Cubic RbKCu2H4 from first principles

This crystal was modelled from KCuH2 (I-42d) by replacing 50% of the K by Rb in an ordered pattern.

Structure relaxed by HSE06 in the program VASP. Also run on that structure: TPSS (Quantum ESPRESSO). Relaxed separately: r2SCAN (VASP) and the machine-learned potential MACE-MPA-0.

Computing times, on virtual CPUs of a shared Intel Xeon server
Method | k-points | One run
HSE06 (VASP) | 3×3×3 | not given
r2SCAN (VASP) | 6×6×6 | not given
TPSS (Quantum ESPRESSO) | 6×6×6 | 6.2 min on 4 CPUs
MN12-L (VASP) | 6×6×6 | not given
DD-r2SCANH (VASP) | 4×4×4 | not given
MACE-MPA-0 | n/a | under 1 s on 1 CPU
One run is the wall time to compute the 8-atom cell from scratch, at fixed geometry with those k-points, plus any analysis of its bands, orbitals and charges, which differs between methods. One run of DD-r2SCANH (VASP) leaves out the run for its permittivity. Semilocal runs correct the energies, forces and stresses of HSE06 (VASP) for a coarse k-mesh, and a single run's time leaves them out.

The HSE06 k-mesh is coarse, which can put its gap about 0.05 eV off. A review of the runs doubts the shear modulus, bulk modulus and band gap, as the cell's symmetry or starting geometry may have kept it from a lower structure.

The crystal is cubic, F-43m (No. 216), with a = 7.774 Å. Its sites are H 16e (0.125, 0.125, 0.625); Rb 4a (0, 0, 0); K 4c (1/4, 1/4, 1/4); Cu 4b (0, 0, 1/2), 4d (1/4, 1/4, 3/4).

Property | Method and value
Band gap (eV) | HSE06 gives 3.50, r2SCAN gives 2.53, TPSS gives 2.40
Formation energy (eV/atom) | HSE06 gives −0.122, r2SCAN gives −0.144, MACE-MPA-0 gives −0.130
Volume per atom (Å³) | HSE06 gives 14.68, r2SCAN gives 14.12, MACE-MPA-0 gives 14.85
Bulk modulus (GPa) | HSE06 gives 37, r2SCAN gives 42, MACE-MPA-0 gives 39
Harmonic-mean electron mass (m_e) | r2SCAN gives 0.248
Harmonic-mean hole mass (m_e) | r2SCAN gives 0.70
Shear modulus (GPa) | HSE06 gives 21, r2SCAN gives 25, MACE-MPA-0 gives 21
Debye temperature from elasticity (K) | HSE06 gives 328, r2SCAN gives 351, MACE-MPA-0 gives 326

In HSE06 the valence edge is mainly Cu d. Local-orbital LDA in the program SIESTA disagrees on the volume per atom, giving 13.03 Å³.

At 0 K, PBEsol in the program GPAW finds it unstable, with imaginary vibration at the zone centre (down to 185i cm⁻¹).